Relaxed structures: Si5CGe4

One point defect at a time was put into Si5CGe4: C-on-Si antisite (next to 2 C); Ge interstitial. The perfect cell has 30 atoms. Its lattice was held, and the atoms relaxed.

Si5CGe4 (Cm), relaxed in PBEsol (Quantum ESPRESSO):
{"group": "Cm", "cell": {"a": 6.453, "b": 18.831, "c": 3.728, "beta": 125.29}, "sites": [["C", "2a", 0.2596, 0, 0.7596], ["Ge", "4b", 0.2486, 0.1911, 0.7487], ["Ge", "4b", 0.2541, 0.4092, 0.754], ["Si", "2a", 0.0753, 0, 0.0758], ["Si", "4b", 0.477, 0.2997, 0.9769], ["Si", "4b", 0.4778, 0.0811, 0.9777]]}

A neutral C-on-Si antisite (next to 2 C) in Si5CGe4 (Cm), 30-atom cell, relaxed in PBEsol (Quantum ESPRESSO):
30
Lattice="-3.7276 0 -5.2676 -7.4552 0 5.2676 1.8638 9.4154 2.6338" pbc="T T T"
Si -5.611 1.518 -2.917
Ge -3.741 1.673 -1.441
Ge -3.797 5.762 -1.356
Ge -7.372 1.679 -1.291
Si -3.747 7.898 -0.284
Si -3.8 3.697 -0.161
Si -7.388 3.771 -0.128
C -0.784 0 0.056
Si -3.827 0 0.312
Si -7.226 0 0.447
C -1.872 0 1.097
Ge -1.877 7.743 1.193
Ge -9.24 3.647 1.321
Ge -1.934 3.654 1.278
Ge -5.508 7.736 1.343
C -5.511 0 1.439
Ge -5.598 3.538 1.396
C -8.732 0 1.545
Si -9.22 1.513 2.466
Si -5.524 5.644 2.505
Si -1.936 5.718 2.473
Si -9.307 5.683 2.604
Si -5.637 1.464 2.691
Ge -7.377 5.769 3.955
Ge -3.734 5.877 4.03
Ge -7.57 1.536 4.244
Si -7.356 7.902 5.1
Si -7.443 3.732 5.238
Si -3.773 7.951 5.324
Ge -5.706 7.88 6.878

A neutral Ge interstitial in Si5CGe4 (Cm), 30-atom cell, relaxed in PBEsol (Quantum ESPRESSO):
31
Lattice="-3.7276 0 -5.2676 -7.4552 0 5.2676 1.8638 9.4154 2.6338" pbc="T T T"
Si -5.688 1.548 -2.737
Ge -3.727 1.657 -1.367
Ge -3.709 5.868 -1.427
Ge -7.416 1.761 -1.169
Si -3.674 3.791 -0.271
Si -3.824 7.868 -0.103
Si -1.37 0 0.013
Si -7.402 3.832 -0.044
Ge -10.291 0 0.307
Si -3.987 0 0.411
Si -7.279 0 0.487
Ge -1.846 3.548 1.207
Ge -5.448 3.631 1.247
Ge -1.863 7.758 1.267
C -5.594 0 1.421
C -2.442 0 1.545
Ge -9.168 3.592 1.492
Ge -5.552 7.654 1.465
C -8.81 0 1.647
Si -1.81 5.624 2.363
Si -5.421 1.597 2.471
Si -5.538 5.583 2.589
Si -9.14 5.612 2.695
Si -9.099 1.523 2.753
Ge -3.584 5.785 3.88
Ge -7.138 1.876 4.003
Ge -7.304 5.823 4.125
Si -3.558 7.819 5.104
Si -7.277 3.804 5.329
Si -7.236 7.893 5.387
Ge -5.274 7.539 6.637
